TiPS3 (R-3)

The starting structure is that of MnPSe3 (R-3), with Mn replaced by Ti and Se replaced by S.

The DFT code relaxed the cell in PBE+D3(BJ), with the DFT code's soft PAW datasets, plane waves to 420 eV, Gaussian smearing of 0.1 eV. That geometry also served for the hybrid HSE03 and r2SCAN.

Computing times, on virtual CPUs of a shared Intel Xeon (Granite Rapids) server
Method | k-points | One run
PBE+D3(BJ) | 7×7×7 | 1.7 min on 4 CPUs
r2SCAN | 7×7×7 | 2.9 min on 2 CPUs
HSE03 | 4×4×4 | 12 min on 2 CPUs
One run is the wall time to compute the 10-atom cell from scratch, at fixed geometry with those k-points, plus any analysis of its bands, orbitals and charges, which differs between methods.

The density of states is a broadened average over interpolated bands, and can be 20% or more from the value at the Fermi level itself. The formation energy's elemental references include orthorhombic P and the S8 molecule. The spins were started parallel, and another order may lie lower.

data_TiPS3
_symmetry_space_group_name_H-M 'R-3'
_symmetry_Int_Tables_number 148
_cell_length_a 5.87
_cell_length_b 5.87
_cell_length_c 18.213
_cell_angle_alpha 90
_cell_angle_beta 90
_cell_angle_gamma 120
loop_
_atom_site_label
_atom_site_fract_x
_atom_site_fract_y
_atom_site_fract_z
P1 0 0 0.4393
S1 0.3336 0.0099 0.2526
Ti1 0 0 0.1667

Property | PBE+D3(BJ) | HSE03 | r2SCAN
Formation energy (eV/atom) | −0.830 | n/a | n/a
Spin moment per atom (μB) | 0.08 | 0.29 | 0.20
Volume per atom (Å³) | 18.12 | n/a | n/a
Density of states at E_F (states/eV per atom) | 0.57 | n/a | 0.25

It has no band gap in PBE+D3(BJ), and the states at the Fermi level are mainly Ti d. With 9×9×9 k-points in place of 7×7×7, PBE+D3(BJ) converged to another spin state.